Relaxed structures from a DFT study of Sn on Si's site in SiC (F-43m)

They can include metastable forms and reference structures, such as a clean host or a free molecule. Learned potentials proposed many of the starting structures, and made any amorphous part.

A periodic cell (C36Si35Sn), relaxed in r2SCAN:
72
Lattice="0 -4.3567 8.7134 8.7134 0 4.3567 -4.3567 8.7134 0" pbc="T T T"
Sn 0 -0.001 -0.001
C -1.085 3.267 1.088
C 1.212 1.208 1.208
Si 2.216 0.009 2.212
Si 0.015 2.216 2.208
Si -2.176 4.357 2.18
Si 2.183 4.367 2.184
Si 0 6.534 2.179
C 1.092 -1.089 3.264
C -1.082 1.095 3.254
C 3.295 1.095 3.294
C 1.102 3.293 3.287
C -1.088 5.445 3.268
C 3.262 5.459 3.273
C 1.089 7.625 3.272
Si 0.004 0.013 4.341
Si -2.172 2.177 4.349
Si 6.503 2.216 4.349
Si 4.37 0.003 4.371
Si 2.188 2.186 4.363
Si 0.002 4.357 4.359
Si 4.345 4.373 4.359
Si -2.176 6.535 4.356
Si 2.142 6.506 4.37
C 3.27 -1.09 5.446
C 1.097 1.088 5.44
C -1.07 3.257 5.423
C -3.268 5.442 5.445
C 5.446 5.448 5.448
C 5.456 1.093 5.453
C 3.27 3.273 5.453
C 1.064 5.425 5.457
C 3.148 7.504 5.567
Si 4.349 -2.182 6.539
Si -0.007 -2.145 6.497
Si 2.182 0 6.532
Si 0.006 2.171 6.529
Si 4.358 2.182 6.538
Si -2.148 4.344 6.499
Si 2.172 4.351 6.543
Si 6.507 -0.007 6.569
Si 4.349 6.501 6.572
C -3.148 3.145 7.505
C 1.097 -1.099 7.62
C 5.42 -1.094 7.638
C -1.063 1.061 7.617
C 3.265 1.091 7.623
C 1.083 3.261 7.626
C 5.448 3.267 7.626
C -1.103 5.44 7.62
C 3.261 5.419 7.651
Si 6.525 -2.179 8.711
Si 2.213 -2.148 8.721
Si 0.014 -0.012 8.711
Si 4.355 0.002 8.712
Si -2.144 2.142 8.705
Si 2.176 2.176 8.715
Si 4.355 4.343 8.726
Si -0.015 4.354 8.701
C 5.414 -3.265 9.78
C 3.281 -1.061 9.81
C 7.622 -1.067 9.77
C 1.089 1.087 9.804
C 5.452 1.074 9.774
C -1.092 3.265 9.802
C 3.264 3.26 9.813
Si 4.355 -2.167 10.894
Si 6.537 0.003 10.88
Si 4.365 2.144 10.862
Si 2.141 4.365 10.86
C 7.503 -3.146 11.859
C 5.425 -1.057 11.978

A periodic cell (C72Si71Sn), relaxed in r2SCAN:
144
Lattice="-8.7134 -6.535 6.535 -8.7134 -6.535 -6.535 8.7134 -6.535 6.535" pbc="T T T"
Si -6.503 -6.521 -4.322
C -7.627 -7.621 -3.269
C -5.422 -5.438 -3.242
Si -8.717 -10.903 -2.165
Si -10.896 -8.719 -2.168
Si -6.538 -8.712 -2.178
Si -8.714 -6.535 -2.176
Si -4.347 -6.53 -2.167
C -11.985 -9.806 -1.084
C -7.624 -9.805 -1.088
C -3.292 -9.775 -1.098
C -9.8 -7.627 -1.087
C -5.454 -7.615 -1.09
C -3.261 -5.445 -1.082
Si -10.895 -10.893 0.002
Si -6.533 -10.893 -0.002
Si -2.212 -10.856 -0.014
Si -8.714 -8.718 0.001
Si -4.367 -8.701 -0.005
Si -0.001 -8.711 0
Si -6.543 -6.534 -0.001
Si -2.172 -6.534 -0.001
Si -4.368 -4.367 0.004
Si 0 -4.359 0
Si -2.212 -2.213 0.012
C -11.984 -11.981 1.09
C -7.622 -11.988 1.082
C -3.263 -11.983 1.086
C -9.803 -9.807 1.089
C -5.442 -9.804 1.084
C -1.088 -9.803 1.087
C -7.627 -7.626 1.087
C -3.261 -7.623 1.08
C 1.085 -7.622 1.093
C -5.455 -5.453 1.089
C -1.088 -5.446 1.092
C -3.293 -3.293 1.096
C 1.085 -3.265 1.088
C 1.205 -11.862 1.207
C -1.206 -1.206 1.207
Si -10.894 -13.068 2.176
Si -6.532 -13.071 2.176
Si -2.213 -13.082 2.213
Si -13.063 -10.885 2.183
Si -8.711 -10.905 2.166
Si -4.354 -10.894 2.176
Si 0.01 -10.857 2.213
Si -10.89 -8.713 2.177
Si -6.532 -8.72 2.169
Si -2.178 -8.712 2.176
Si 2.181 -8.704 2.184
Si -8.714 -6.535 2.176
Si -4.348 -6.539 2.166
Si -0.001 -6.534 2.183
Si -2.183 -4.365 2.185
Si 2.175 -4.356 2.177
Si -0.013 -2.212 2.214
C -7.62 -9.829 3.241
C -5.423 -7.631 3.24
C -11.986 -14.154 3.263
C -7.624 -14.159 3.263
C -3.292 -14.167 3.294
C -9.803 -11.983 3.264
C -5.441 -11.986 3.265
C -1.088 -11.983 3.266
C -11.975 -9.799 3.271
C -3.263 -9.806 3.263
C 1.092 -9.775 3.293
C -9.801 -7.622 3.268
C -1.092 -7.622 3.27
C 3.27 -7.619 3.271
C -3.273 -5.45 3.27
C 1.088 -5.446 3.271
C -1.095 -3.293 3.294
C 3.261 -3.263 3.264
Si -10.896 -15.239 4.349
Si -8.702 -8.748 4.321
Si -4.351 -8.72 4.35
Si -6.503 -6.547 4.321
Si -6.538 -15.248 4.357
Si -8.713 -13.07 4.352
Si -4.367 -13.075 4.369
Si -10.89 -10.893 4.357
Si -6.532 -10.901 4.35
Si -2.178 -10.893 4.357
Si 2.182 -10.884 4.365
Si 0.001 -8.7 4.369
Si 4.36 -8.711 4.357
Si -2.183 -6.536 4.359
Si 2.18 -6.532 4.358
Si -4.361 -4.358 4.358
Si 4.348 -4.35 4.35
C -7.509 -7.741 5.328
C -7.628 -16.338 5.446
C -9.801 -14.158 5.442
C -7.627 -11.983 5.443
C -3.261 -11.989 5.446
C 1.086 -11.977 5.446
C -9.8 -9.802 5.447
C -5.423 -9.829 5.439
C -1.091 -9.799 5.445
C -3.273 -7.625 5.445
C 5.451 -7.621 5.447
C -5.452 -5.447 5.448
C 3.27 -5.445 5.445
C -5.454 -14.16 5.454
C 3.271 -9.798 5.45
C 1.091 -7.617 5.452
C -1.093 -5.453 5.453
Si -6.503 -17.39 6.547
Si -4.347 -15.237 6.539
Si -6.542 -13.071 6.535
Si -2.173 -13.07 6.535
Si -4.348 -10.904 6.531
Si -0.002 -10.887 6.533
Si -6.504 -8.749 6.522
Si -2.182 -8.711 6.532
Si 2.18 -8.71 6.536
Si -4.359 -6.535 6.535
Si -0.001 -6.535 6.535
Si 4.358 -6.535 6.534
Sn 8.712 -6.534 6.535
C -5.422 -16.311 7.632
C -3.261 -14.151 7.625
C -5.455 -11.981 7.617
C -1.087 -11.977 7.622
C -3.274 -9.799 7.618
C 1.088 -9.799 7.622
C -5.453 -7.622 7.621
C -1.093 -7.618 7.616
C 3.27 -7.624 7.624
Si -4.368 -13.066 8.701
Si -2.184 -10.885 8.703
Si 2.175 -10.892 8.712
Si -4.362 -8.711 8.711
Si -0.003 -8.7 8.7
Si 4.348 -8.719 8.719
C -3.293 -11.973 9.776
C 1.085 -11.982 9.803
C -1.095 -9.776 9.775
C 3.261 -9.806 9.806
Si -2.212 -13.056 10.855
Si -0.014 -10.857 10.856
C -1.206 -11.863 11.862

A periodic cell (C36Si35Sn), relaxed in HSE06:
72
Lattice="0 -4.3567 8.7134 8.7134 0 4.3567 -4.3567 8.7134 0" pbc="T T T"
Sn 0 0 0
C -1.085 3.268 1.089
C 1.202 1.198 1.199
Si 2.213 0.011 2.209
Si 0.016 2.212 2.205
Si -2.177 4.358 2.179
Si 2.183 4.368 2.184
Si 0 6.535 2.179
C 1.091 -1.088 3.264
C -1.082 1.093 3.255
C 3.293 1.094 3.292
C 1.101 3.291 3.285
C -1.088 5.445 3.268
C 3.263 5.459 3.274
C 1.09 7.626 3.271
Si 0.003 0.011 4.343
Si -2.173 2.176 4.348
Si 6.507 2.214 4.347
Si 4.369 0.003 4.369
Si 2.187 2.185 4.363
Si 0.002 4.355 4.359
Si 4.347 4.371 4.359
Si -2.177 6.535 4.356
Si 2.145 6.508 4.372
C 3.269 -1.091 5.445
C 1.096 1.088 5.44
C -1.071 3.258 5.424
C -3.268 5.442 5.446
C 5.445 5.45 5.448
C 5.455 1.092 5.451
C 3.269 3.273 5.452
C 1.065 5.426 5.455
C 3.158 7.514 5.558
Si -0.009 -2.149 6.501
Si 2.181 0 6.532
Si 0.006 2.171 6.529
Si 4.359 2.182 6.538
Si -2.151 4.342 6.502
Si 2.173 4.351 6.543
Si -0.008 6.531 6.537
Si 6.508 -0.009 6.566
Si 4.346 6.504 6.569
C -3.158 3.155 7.514
C 1.097 -1.099 7.621
C 5.421 -1.094 7.637
C -1.065 1.063 7.619
C 3.266 1.091 7.623
C 1.083 3.261 7.626
C 5.447 3.268 7.626
C -1.102 5.44 7.62
C 3.262 5.421 7.649
Si 2.21 -2.151 8.724
Si 6.526 -2.179 8.712
Si 0.013 -0.011 8.71
Si 4.357 0.002 8.713
Si -2.147 2.145 8.702
Si 2.176 2.177 8.714
Si 4.354 4.345 8.725
Si -0.013 4.355 8.703
C 5.417 -3.266 9.782
C 3.28 -1.062 9.809
C 7.623 -1.07 9.774
C 1.089 1.088 9.803
C 5.452 1.074 9.776
C -1.093 3.266 9.801
C 3.265 3.261 9.812
Si 4.355 -2.167 10.893
Si 6.537 0.002 10.882
Si 4.367 2.147 10.864
Si 2.145 4.368 10.863
C 7.513 -3.157 11.87
C 5.426 -1.06 11.979

A periodic cell (C36Si35Sn), relaxed in DD-RSH-CAM:
72
Lattice="0 -4.3567 8.7134 8.7134 0 4.3567 -4.3567 8.7134 0" pbc="T T T"
Sn 0 0 0
C -1.085 3.268 1.089
C 1.205 1.202 1.202
Si 2.213 0.011 2.21
Si 0.016 2.213 2.206
Si -2.177 4.358 2.179
Si 2.183 4.368 2.184
Si 0 6.535 2.179
C 1.091 -1.088 3.264
C -1.082 1.094 3.255
C 3.294 1.094 3.292
C 1.101 3.292 3.285
C -1.088 5.445 3.268
C 3.263 5.459 3.275
C 1.09 7.626 3.271
Si 0.003 0.011 4.343
Si -2.173 2.176 4.348
Si 6.507 2.214 4.347
Si 4.369 0.003 4.369
Si 2.187 2.185 4.363
Si 0.002 4.355 4.359
Si 4.347 4.371 4.359
Si -2.177 6.535 4.356
Si 2.144 6.508 4.372
C 3.269 -1.091 5.445
C 1.096 1.088 5.44
C -1.071 3.258 5.424
C -3.268 5.442 5.446
C 5.445 5.449 5.448
C 5.455 1.091 5.452
C 3.269 3.273 5.452
C 1.065 5.425 5.455
C 3.154 7.51 5.561
Si -0.009 -2.148 6.501
Si 2.181 0 6.532
Si 0.006 2.171 6.529
Si 4.359 2.182 6.538
Si -2.151 4.342 6.501
Si 2.173 4.351 6.543
Si -0.007 6.531 6.537
Si 6.507 -0.009 6.567
Si 4.346 6.504 6.569
C -3.155 3.151 7.511
C 1.097 -1.099 7.621
C 5.421 -1.094 7.637
C -1.064 1.063 7.619
C 3.266 1.091 7.623
C 1.083 3.261 7.626
C 5.447 3.268 7.626
C -1.102 5.44 7.62
C 3.262 5.421 7.649
Si 2.211 -2.15 8.724
Si 6.526 -2.179 8.711
Si 0.013 -0.011 8.71
Si 4.357 0.002 8.713
Si -2.146 2.145 8.702
Si 2.176 2.177 8.714
Si 4.354 4.345 8.725
Si -0.013 4.355 8.703
C 5.416 -3.266 9.782
C 3.281 -1.061 9.809
C 7.623 -1.07 9.773
C 1.089 1.088 9.803
C 5.451 1.074 9.776
C -1.093 3.266 9.801
C 3.265 3.261 9.812
Si 4.355 -2.167 10.893
Si 6.537 0.002 10.882
Si 4.367 2.147 10.864
Si 2.144 4.368 10.862
C 7.509 -3.153 11.867
C 5.426 -1.06 11.979
